Relaxed structures: TaWO4

Films of TaWO4 with (100) faces were cut to different thicknesses. Each has the bulk's composition, and bare surfaces. Indices refer to the conventional cell of the ordered crystal (Pmn21). On the tetragonal axes of the simpler crystal in which Ta and W aren't told apart, (100) is of the type {001}. The in-plane lattice was held at the bulk's, and all atoms relaxed.

TaWO4 (Pmn21), relaxed in r2SCAN:
{"group": "Pmn2_1", "cell": {"a": 2.766, "b": 9.934, "c": 4.967}, "sites": [["O", "2a", 0, 0.0167, 0.215], ["O", "2a", 0, 0.2353, 0.7819], ["O", "2a", 0, 0.5159, 0.2213], ["O", "2a", 0, 0.7322, 0.7841], ["Ta", "2a", 0, 0.8733, 0.4997], ["W", "2a", 0, 0.3773, 0.4979]]}

The (100) surface of TaWO4 (Pmn21), 4.1 Å film, relaxed in r2SCAN:
18
Lattice="9.9327 0 0 0 4.968 0 0 0 15.7621" pbc="T T F"
O 0.145 1.095 6.497
O 7.316 3.836 6.512
O 5.116 1.088 6.646
Ta 8.671 2.484 6.631
O 2.342 3.886 6.586
W 3.734 2.508 6.704
Ta 1.232 0.025 7.881
W 6.16 0.031 7.881
O 2.632 1.4 7.881
O 7.617 1.373 7.881
O 4.858 3.558 7.881
O 9.777 3.564 7.881
O 5.116 1.088 9.116
W 3.734 2.508 9.058
Ta 8.671 2.484 9.131
O 7.316 3.836 9.25
O 2.342 3.886 9.176
O 0.145 1.095 9.265

The (100) surface of TaWO4 (Pmn21), 4.1 Å film, relaxed in PBEsol:
18
Lattice="9.9206 0 0 0 4.9567 0 0 0 15.7621" pbc="T T F"
O 0.141 1.093 6.504
O 7.298 3.839 6.535
Ta 8.661 2.476 6.631
O 2.354 3.867 6.594
O 5.103 1.094 6.652
W 3.734 2.496 6.692
Ta 1.233 0.027 7.881
W 6.166 0.011 7.881
O 2.637 1.405 7.881
O 7.596 1.376 7.881
O 4.839 3.553 7.881
O 9.762 3.554 7.881
O 5.103 1.094 9.11
W 3.734 2.496 9.07
Ta 8.661 2.476 9.131
O 7.298 3.839 9.228
O 2.354 3.867 9.168
O 0.141 1.093 9.258

The (100) surface of TaWO4 (Pmn21), 5.5 Å film, relaxed in r2SCAN:
24
Lattice="9.9327 0 0 0 4.968 0 0 0 17.1431" pbc="T T F"
O 2.912 3.959 6.157
O 9.851 0.99 6.461
O 5.349 1.136 6.671
W 3.987 2.483 6.717
O 7.511 3.907 6.866
Ta 8.682 2.44 7.144
Ta 1.38 4.906 7.123
O 0.356 3.397 7.228
O 2.606 1.483 7.468
O 4.996 3.559 7.911
W 6.285 0.025 8.021
O 7.533 1.523 8.364
O 2.4 4.007 8.779
W 3.648 2.509 9.123
O 4.937 1.075 9.232
O 7.327 3.967 9.675
O 9.576 0.913 9.915
Ta 8.553 2.422 10.02
Ta 1.251 4.924 10
O 2.422 1.423 10.277
W 5.945 4.967 10.426
O 4.584 3.62 10.473
O 0.081 3.474 10.683
O 7.021 1.475 10.986

The (100) surface of TaWO4 (Pmn21), 5.5 Å film, relaxed in PBEsol:
24
Lattice="9.9206 0 0 0 4.9567 0 0 0 17.1431" pbc="T T F"
O 2.899 3.939 6.162
O 9.879 1.033 6.451
O 5.335 1.13 6.647
W 3.984 2.465 6.716
O 7.473 3.87 6.82
Ta 8.656 2.428 7.145
Ta 1.387 4.9 7.126
O 0.302 3.441 7.293
O 2.62 1.479 7.546
O 4.971 3.538 7.932
W 6.274 0.008 8.003
O 7.518 1.507 8.367
O 2.403 3.985 8.776
W 3.647 2.486 9.14
O 4.949 1.06 9.211
O 7.3 3.958 9.597
O 9.618 0.963 9.85
Ta 8.534 2.422 10.017
Ta 1.264 4.907 9.998
O 2.447 1.392 10.324
W 5.937 4.944 10.428
O 4.586 3.608 10.496
O 0.041 3.511 10.692
O 7.021 1.461 10.981

The (100) surface of TaWO4 (Pmn21), 6.9 Å film, relaxed in r2SCAN:
30
Lattice="9.9327 0 0 0 4.968 0 0 0 18.5242" pbc="T T F"
O 2.433 3.914 6.438
O 0.105 1.002 6.467
O 7.233 3.821 6.571
O 5.119 1.238 6.68
Ta 8.544 2.527 6.682
W 3.787 2.528 6.774
Ta 1.233 4.952 7.581
O 9.898 3.442 7.731
O 2.586 1.437 7.797
O 7.695 1.285 7.894
O 4.767 3.672 7.945
W 6.189 0.023 8.015
O 0.316 0.886 9.262
O 5.065 1.158 9.262
Ta 8.823 2.382 9.262
W 3.63 2.519 9.262
O 7.351 3.844 9.262
O 2.151 4.047 9.262
W 6.189 0.023 10.509
O 7.695 1.285 10.631
O 4.767 3.672 10.58
O 2.586 1.437 10.727
O 9.898 3.442 10.793
Ta 1.233 4.952 10.943
W 3.787 2.528 11.75
O 5.119 1.238 11.844
Ta 8.544 2.527 11.842
O 7.233 3.821 11.953
O 0.105 1.002 12.057
O 2.433 3.914 12.086

The (100) surface of TaWO4 (Pmn21), 8.3 Å film, relaxed in r2SCAN:
36
Lattice="9.9327 0 0 0 4.968 0 0 0 19.9052" pbc="T T F"
O 0.157 1.032 6.305
O 2.407 3.889 6.429
Ta 8.64 2.51 6.642
O 7.325 3.82 6.584
O 5.125 1.235 6.729
W 3.808 2.51 6.826
Ta 1.242 0.012 7.46
O 7.67 1.314 7.819
O 2.595 1.408 7.825
O 9.894 3.509 7.776
W 6.217 0.021 7.946
O 4.807 3.713 7.852
O 0.25 0.923 9.13
Ta 8.76 2.425 9.25
O 7.369 3.854 9.243
O 2.174 3.965 9.233
O 5.114 1.127 9.327
W 3.658 2.479 9.388
W 6.275 4.963 10.517
O 4.819 3.611 10.579
O 2.563 1.37 10.662
O 7.759 1.481 10.672
Ta 1.172 4.909 10.655
O 9.683 3.407 10.775
W 3.716 2.505 11.959
O 0.039 1.025 12.129
O 5.126 1.229 12.054
O 2.262 3.798 12.087
O 7.338 3.892 12.08
Ta 8.691 2.496 12.445
W 6.125 0.026 13.079
O 4.808 3.719 13.176
Ta 1.293 0.026 13.263
O 2.607 1.336 13.321
O 7.525 1.405 13.477
O 9.775 3.516 13.6

The (100) surface of TaWO4 (Pmn21), 8.3 Å film, relaxed in PBEsol (doubtful: this method may have relaxed the cell to another structure than the given one):
36
Lattice="9.9206 0 0 0 4.9567 0 0 0 19.9052" pbc="T T F"
O 0.138 1.07 6.314
O 2.38 3.865 6.443
O 7.294 3.822 6.541
O 5.087 1.148 6.677
Ta 8.644 2.484 6.672
W 3.776 2.508 6.826
Ta 1.229 0.025 7.491
O 9.824 3.544 7.825
W 6.192 4.952 7.765
O 7.621 1.347 7.871
O 2.588 1.393 7.875
O 4.803 3.619 7.966
O 0.24 0.972 9.143
O 5.171 1.067 9.237
O 7.273 3.912 9.217
O 2.211 3.958 9.195
W 3.701 2.472 9.273
Ta 8.704 2.451 9.272
Ta 1.217 4.93 10.633
W 6.22 4.951 10.633
O 2.648 1.434 10.688
O 7.709 1.479 10.71
O 4.75 3.546 10.669
O 9.68 3.451 10.762
O 5.118 1.141 11.939
O 2.3 3.826 12.034
O 7.333 3.872 12.03
O 0.096 1.066 12.08
W 3.729 2.474 12.141
Ta 8.692 2.504 12.414
W 6.145 0.03 13.079
Ta 1.276 0.005 13.233
O 4.834 3.626 13.228
O 2.626 1.344 13.364
O 7.541 1.387 13.462
O 9.783 3.548 13.591
